Relaxed structures: Sn2TiO4

In Sn2TiO4, one O atom in 16 (next to 1 Sn and 2 Ti) was replaced by H, C or As. All runs used one cell of 28 atoms, in which the atoms and the lattice relaxed.

H substituting for O (next to 1 Sn and 2 Ti) in Sn2TiO4 (P42/mbc), 1 in 16, spin-polarized, relaxed in r2SCAN:
28
Lattice="0 0 5.9288 8.3088 0.0363 0 0.0374 8.7783 0" pbc="T T T"
O 3.309 1.016 0
Sn 1.129 1.547 0
Sn 5.403 2.928 0
O 7.505 3.362 0
H 0.87 5.368 0
Sn 3.096 5.979 0
Sn 7.121 7.335 0
O 4.983 7.717 0
Ti 4.125 0.049 1.491
O 5.534 1.41 1.458
O 1.427 3.009 1.474
O 6.992 5.847 1.473
O 2.794 7.403 1.491
Ti 8.294 4.367 1.574
O 3.159 0.889 2.964
Sn 6.987 1.319 2.964
Sn 2.894 3.108 2.964
O 7.223 3.497 2.964
O 1.103 5.256 2.964
Sn 5.502 5.814 2.964
Sn 1.294 7.381 2.964
O 5.208 7.976 2.964
Ti 4.125 0.049 4.438
Ti 8.294 4.367 4.355
O 2.794 7.403 4.437
O 5.534 1.41 4.471
O 1.427 3.009 4.455
O 6.992 5.847 4.456

H substituting for O (next to 1 Sn and 2 Ti) in Sn2TiO4 (P42/mbc), 1 in 16, spin-polarized, relaxed in PBEsol:
28
Lattice="0 0 5.9043 8.0777 0.0248 0 0.0239 8.8543 0" pbc="T T T"
O 3.195 1.029 0
Sn 1.057 1.569 0
Sn 5.15 2.909 0
O 7.259 3.398 0
H 0.845 5.399 0
Sn 3.065 6.036 0
Sn 6.973 7.396 0
O 4.846 7.77 0
Ti 4.005 0.03 1.491
O 5.399 1.399 1.454
O 1.408 3.061 1.455
Ti 8.066 4.399 1.545
O 6.799 5.888 1.46
O 2.672 7.463 1.484
O 3.016 0.883 2.952
Sn 6.864 1.351 2.952
Sn 2.89 3.086 2.952
O 7.004 3.555 2.952
O 1.066 5.271 2.952
Sn 5.295 5.878 2.952
Sn 1.166 7.426 2.952
O 5.087 8.042 2.952
Ti 4.005 0.03 4.413
O 1.408 3.061 4.449
Ti 8.066 4.399 4.359
O 6.799 5.888 4.445
O 2.672 7.463 4.42
O 5.399 1.399 4.45

H substituting for O (next to 1 Sn and 2 Ti) in Sn2TiO4 (P42/mbc), 1 in 16, spin-polarized, relaxed in HSE06:
28
Lattice="0 0 5.9187 8.4399 0.0522 0 0.0552 8.7045 0" pbc="T T T"
O 3.385 1.016 0
Sn 1.167 1.517 0
Sn 5.524 2.926 0
O 7.627 3.33 0
H 0.801 5.293 0
Sn 3.284 5.989 0
Sn 7.231 7.277 0
O 5.056 7.636 0
Ti 4.195 0.08 1.496
O 5.618 1.404 1.451
O 1.426 2.974 1.474
O 7.106 5.805 1.479
O 2.885 7.364 1.499
Ti 8.42 4.335 1.572
O 3.258 0.914 2.959
Sn 7.068 1.288 2.959
Sn 2.879 3.159 2.959
O 7.359 3.458 2.959
O 1.099 5.207 2.959
Sn 5.623 5.756 2.959
Sn 1.375 7.331 2.959
O 5.281 7.92 2.959
Ti 8.42 4.335 4.347
Ti 4.195 0.08 4.423
O 1.426 2.974 4.445
O 7.106 5.805 4.44
O 2.885 7.364 4.419
O 5.618 1.404 4.467

C substituting for O (next to 1 Sn and 2 Ti) in Sn2TiO4 (P42/mbc), 1 in 16, relaxed in r2SCAN:
28
Lattice="0 0 6.0119 8.0386 0.1098 0 0.1137 8.8954 0" pbc="T T T"
O 3.243 1.051 0
Sn 1.113 1.54 0
Sn 5.155 3.001 0
O 7.282 3.488 0
C 0.741 5.787 0
Sn 2.898 6.08 0
Sn 6.953 7.043 0
O 5.203 8.062 0
Ti 4.1 0.112 1.536
O 5.425 1.553 1.518
O 1.412 3.031 1.463
Ti 8.075 4.518 1.52
O 6.513 5.829 1.55
O 2.904 7.572 1.516
O 3.098 0.933 3.006
Sn 6.897 1.537 3.006
Sn 2.859 3.125 3.006
O 7.051 3.682 3.006
O 1.076 5.23 3.006
Sn 5.042 5.93 3.006
Sn 1.388 7.418 3.006
O 5.199 8.149 3.006
Ti 4.1 0.112 4.476
O 5.425 1.553 4.494
O 1.412 3.031 4.549
Ti 8.075 4.518 4.492
O 6.513 5.829 4.462
O 2.904 7.572 4.496

C substituting for O (next to 1 Sn and 2 Ti) in Sn2TiO4 (P42/mbc), 1 in 16, relaxed in PBEsol:
28
Lattice="0 0 5.994 7.9371 0.1054 0 0.1075 8.881 0" pbc="T T T"
O 3.192 1.052 0
Sn 1.057 1.531 0
Sn 5.05 3.011 0
O 7.186 3.471 0
C 0.749 5.763 0
Sn 2.895 6.05 0
Sn 6.887 7.044 0
O 5.128 8.056 0
Ti 4.048 0.115 1.531
O 5.35 1.562 1.519
O 1.396 3.022 1.458
Ti 7.969 4.504 1.517
O 6.423 5.812 1.541
O 2.872 7.545 1.517
O 3.031 0.917 2.997
Sn 6.837 1.53 2.997
Sn 2.854 3.116 2.997
O 6.946 3.687 2.997
O 1.089 5.204 2.997
Sn 4.937 5.938 2.997
Sn 1.339 7.391 2.997
O 5.159 8.154 2.997
Ti 4.048 0.115 4.463
O 5.35 1.562 4.475
O 1.396 3.022 4.536
Ti 7.969 4.504 4.477
O 6.423 5.812 4.453
O 2.872 7.545 4.477

C substituting for O (next to 1 Sn and 2 Ti) in Sn2TiO4 (P42/mbc), 1 in 16, relaxed in HSE06:
28
Lattice="0 0 6.0081 8.041 0.121 0 0.1258 8.9108 0" pbc="T T T"
O 3.262 1.045 0
Sn 1.128 1.563 0
Sn 5.164 3.001 0
O 7.298 3.521 0
C 0.727 5.81 0
Sn 2.886 6.108 0
Sn 6.93 7.01 0
O 5.247 8.097 0
Ti 4.108 0.119 1.539
O 5.431 1.553 1.52
O 1.42 3.055 1.459
Ti 8.083 4.534 1.522
O 2.922 7.609 1.513
O 6.502 5.819 1.554
O 3.126 0.944 3.004
Sn 6.901 1.542 3.004
Sn 2.863 3.147 3.004
O 7.084 3.687 3.004
O 1.057 5.242 3.004
Sn 5.032 5.942 3.004
Sn 1.41 7.447 3.004
O 5.203 8.17 3.004
Ti 4.108 0.119 4.469
O 5.431 1.553 4.489
O 1.42 3.055 4.549
Ti 8.083 4.534 4.486
O 6.502 5.819 4.454
O 2.922 7.609 4.495

As substituting for O (next to 1 Sn and 2 Ti) in Sn2TiO4 (P42/mbc), 1 in 16, spin-polarized, relaxed in r2SCAN:
28
Lattice="0 0 6.0279 9.1796 0.2083 0 0.2088 8.1471 0" pbc="T T T"
Sn 1.524 1.225 0
O 3.764 1.153 0
Sn 6.198 2.973 0
O 8.401 3.186 0
Sn 3.776 5.59 0
As 1.117 5.677 0
Sn 7.75 6.927 0
O 5.626 7.266 0
Ti 4.612 0.228 1.526
O 6.134 1.493 1.486
O 1.468 2.686 1.498
O 7.626 5.469 1.503
Ti 9.123 4.132 1.566
O 3.573 6.923 1.615
O 3.681 1.071 3.014
Sn 7.522 1.078 3.014
Sn 2.86 3.159 3.014
O 8.151 3.282 3.014
O 0.984 4.795 3.014
Sn 6.175 5.368 3.014
Sn 1.887 6.887 3.014
O 5.919 7.534 3.014
O 3.573 6.923 4.413
Ti 4.612 0.228 4.502
O 6.134 1.493 4.542
O 1.468 2.686 4.53
Ti 9.123 4.132 4.461
O 7.626 5.469 4.525

As substituting for O (next to 1 Sn and 2 Ti) in Sn2TiO4 (P42/mbc), 1 in 16, spin-polarized, relaxed in PBEsol (doubtful):
28
Lattice="0 0 6.0019 9.1789 0.1713 0 0.1801 7.9663 0" pbc="T T T"
O 3.758 1.126 0
Sn 1.5 1.161 0
Sn 6.216 2.947 0
O 8.42 3.059 0
Sn 3.714 5.368 0
As 1.085 5.619 0
Sn 7.722 6.802 0
O 5.589 7.074 0
Ti 4.606 0.207 1.509
O 6.125 1.455 1.482
O 1.466 2.634 1.495
O 7.6 5.313 1.488
Ti 9.117 4.017 1.56
O 3.56 6.704 1.62
O 3.668 1.034 3.001
Sn 7.511 0.964 3.001
Sn 2.869 3.122 3.001
O 8.157 3.164 3.001
O 0.978 4.735 3.001
Sn 6.135 5.178 3.001
Sn 1.858 6.781 3.001
O 5.896 7.336 3.001
Ti 9.117 4.017 4.442
O 3.56 6.704 4.382
Ti 4.606 0.207 4.493
O 6.125 1.455 4.52
O 1.466 2.634 4.507
O 7.6 5.313 4.514
